Relaxed structures: SnMoS4

Biaxial strain was applied to SnMoS4 in the (0001) plane. Positive strain is tensile. The atoms and the rest of the lattice relaxed, so that the only stress is the imposed one.

SnMoS4 (P-6m2), -2% biaxial strain in the (0001) plane, relaxed in PBE+D3(BJ) (VASP):
{"group": "P-6m2", "cell": {"a": 3.3, "c": 11.964}, "sites": [["Mo", "1d", "1/3", "2/3", 0.5], ["S", "2h", "1/3", "2/3", 0.1385], ["S", "2i", "2/3", "1/3", 0.3731], ["Sn", "1e", "2/3", "1/3", 0]]}

SnMoS4 (P-6m2), -1% biaxial strain in the (0001) plane, relaxed in PBE+D3(BJ) (VASP):
{"group": "P-6m2", "cell": {"a": 3.333, "c": 11.923}, "sites": [["Mo", "1d", "1/3", "2/3", 0.5], ["S", "2h", "1/3", "2/3", 0.1384], ["S", "2i", "2/3", "1/3", 0.3735], ["Sn", "1e", "2/3", "1/3", 0]]}

SnMoS4 (P-6m2), +1% biaxial strain in the (0001) plane, relaxed in PBE+D3(BJ) (VASP):
{"group": "P-6m2", "cell": {"a": 3.401, "c": 11.842}, "sites": [["Mo", "1d", "1/3", "2/3", 0.5], ["S", "2h", "1/3", "2/3", 0.1383], ["S", "2i", "2/3", "1/3", 0.3742], ["Sn", "1e", "2/3", "1/3", 0]]}

SnMoS4 (P-6m2), +2% biaxial strain in the (0001) plane, relaxed in PBE+D3(BJ) (VASP):
{"group": "P-6m2", "cell": {"a": 3.434, "c": 11.78}, "sites": [["Mo", "1d", "1/3", "2/3", 0.5], ["S", "2h", "1/3", "2/3", 0.1386], ["S", "2i", "2/3", "1/3", 0.3744], ["Sn", "1e", "2/3", "1/3", 0]]}

SnMoS4 (P-6m2), +2% biaxial strain in the (0001) plane, other dimensions held, relaxed in PBE+D3(BJ) (VASP):
{"group": "P-6m2", "cell": {"a": 3.434, "c": 11.882}, "sites": [["Mo", "1d", "1/3", "2/3", 0.5], ["S", "2h", "1/3", "2/3", 0.1375], ["S", "2i", "2/3", "1/3", 0.3754], ["Sn", "1e", "2/3", "1/3", 0]]}
